Relaxed structures: Cu2Al3

In Cu2Al3, one Cu atom in 12 was replaced by In, Pt or Au. All runs used one cell of 30 atoms, in which the atoms and the lattice relaxed.

In substituting for Cu in Cu2Al3 (P-3m1), 1 in 12, relaxed in r2SCAN (VASP):
{"group": "P31m", "cell": {"a": 7.162, "c": 10.234}, "sites": [["Al", "1a", 0, 0, 0.35], ["Al", "1a", 0, 0, 0.8196], ["Al", "2b", "1/3", "2/3", 0.3295], ["Al", "2b", "1/3", "2/3", 0.8217], ["Al", "3c", 0, 0.3309, 0.5033], ["Al", "3c", 0, 0.3457, 0.9818], ["Al", "3c", 0, 0.6314, 0.1797], ["Al", "3c", 0, 0.6654, 0.6734], ["Cu", "1a", 0, 0, 0.5881], ["Cu", "2b", "1/3", "2/3", 0.0785], ["Cu", "2b", "1/3", "2/3", 0.5808], ["Cu", "3c", 0, 0.6611, 0.4208], ["Cu", "3c", 0, 0.6717, 0.9151], ["In", "1a", 0, 0, 0.0986]]}

In substituting for Cu in Cu2Al3 (P-3m1), 1 in 12, relaxed in PBEsol (Quantum ESPRESSO):
{"group": "P31m", "cell": {"a": 7.141, "c": 10.262}, "sites": [["Al", "1a", 0, 0, 0.3518], ["Al", "1a", 0, 0, 0.8212], ["Al", "2b", "1/3", "2/3", 0.3286], ["Al", "2b", "1/3", "2/3", 0.8203], ["Al", "3c", 0, 0.33, 0.5037], ["Al", "3c", 0, 0.3432, 0.9809], ["Al", "3c", 0, 0.6306, 0.18], ["Al", "3c", 0, 0.665, 0.6739], ["Cu", "1a", 0, 0, 0.5898], ["Cu", "2b", "1/3", "2/3", 0.0763], ["Cu", "2b", "1/3", "2/3", 0.5792], ["Cu", "3c", 0, 0.6598, 0.4216], ["Cu", "3c", 0, 0.6701, 0.9153], ["In", "1a", 0, 0, 0.1018]]}

Pt substituting for Cu in Cu2Al3 (P-3m1), 1 in 12, relaxed in r2SCAN (VASP):
{"group": "P31m", "cell": {"a": 7.142, "c": 9.971}, "sites": [["Al", "1a", 0, 0, 0.1786], ["Al", "1a", 0, 0, 0.6719], ["Al", "2b", "1/3", "2/3", 0.1744], ["Al", "2b", "1/3", "2/3", 0.6761], ["Al", "3c", 0, 0.3321, 0.5008], ["Al", "3c", 0, 0.3378, 0.9986], ["Al", "3c", 0, 0.6631, 0.8243], ["Al", "3c", 0, 0.6668, 0.3247], ["Cu", "1a", 0, 0, 0.4203], ["Cu", "2b", "1/3", "2/3", 0.4211], ["Cu", "2b", "1/3", "2/3", 0.9204], ["Cu", "3c", 0, 0.6647, 0.0812], ["Cu", "3c", 0, 0.6648, 0.5784], ["Pt", "1a", 0, 0, 0.9209]]}

Pt substituting for Cu in Cu2Al3 (P-3m1), 1 in 12, relaxed in PBEsol (Quantum ESPRESSO):
{"group": "P31m", "cell": {"a": 7.128, "c": 9.946}, "sites": [["Al", "1a", 0, 0, 0.3276], ["Al", "1a", 0, 0, 0.8206], ["Al", "2b", "1/3", "2/3", 0.3234], ["Al", "2b", "1/3", "2/3", 0.825], ["Al", "3c", 0, 0.3322, 0.4993], ["Al", "3c", 0, 0.338, 0.0011], ["Al", "3c", 0, 0.6631, 0.1764], ["Al", "3c", 0, 0.6667, 0.6759], ["Cu", "1a", 0, 0, 0.5787], ["Cu", "2b", "1/3", "2/3", 0.0787], ["Cu", "2b", "1/3", "2/3", 0.578], ["Cu", "3c", 0, 0.6648, 0.4225], ["Cu", "3c", 0, 0.665, 0.9199], ["Pt", "1a", 0, 0, 0.0779]]}

Au substituting for Cu in Cu2Al3 (P-3m1), 1 in 12, relaxed in r2SCAN (VASP):
{"group": "P31m", "cell": {"a": 7.139, "c": 10.052}, "sites": [["Al", "1a", 0, 0, 0.1788], ["Al", "1a", 0, 0, 0.6652], ["Al", "2b", "1/3", "2/3", 0.1752], ["Al", "2b", "1/3", "2/3", 0.674], ["Al", "3c", 0, 0.3321, 0.4996], ["Al", "3c", 0, 0.3404, 0.0052], ["Al", "3c", 0, 0.6536, 0.8234], ["Al", "3c", 0, 0.6666, 0.3256], ["Au", "1a", 0, 0, 0.9125], ["Cu", "1a", 0, 0, 0.4178], ["Cu", "2b", "1/3", "2/3", 0.42], ["Cu", "2b", "1/3", "2/3", 0.9194], ["Cu", "3c", 0, 0.6645, 0.5792], ["Cu", "3c", 0, 0.6667, 0.0833]]}

Au substituting for Cu in Cu2Al3 (P-3m1), 1 in 12, relaxed in PBEsol (Quantum ESPRESSO):
{"group": "P31m", "cell": {"a": 7.123, "c": 10.029}, "sites": [["Al", "1a", 0, 0, 0.3341], ["Al", "1a", 0, 0, 0.8204], ["Al", "2b", "1/3", "2/3", 0.3256], ["Al", "2b", "1/3", "2/3", 0.8243], ["Al", "3c", 0, 0.3323, 0.5006], ["Al", "3c", 0, 0.3406, 0.9945], ["Al", "3c", 0, 0.6536, 0.1772], ["Al", "3c", 0, 0.6665, 0.675], ["Au", "1a", 0, 0, 0.0861], ["Cu", "1a", 0, 0, 0.5812], ["Cu", "2b", "1/3", "2/3", 0.0798], ["Cu", "2b", "1/3", "2/3", 0.5795], ["Cu", "3c", 0, 0.6646, 0.4217], ["Cu", "3c", 0, 0.6671, 0.9177]]}
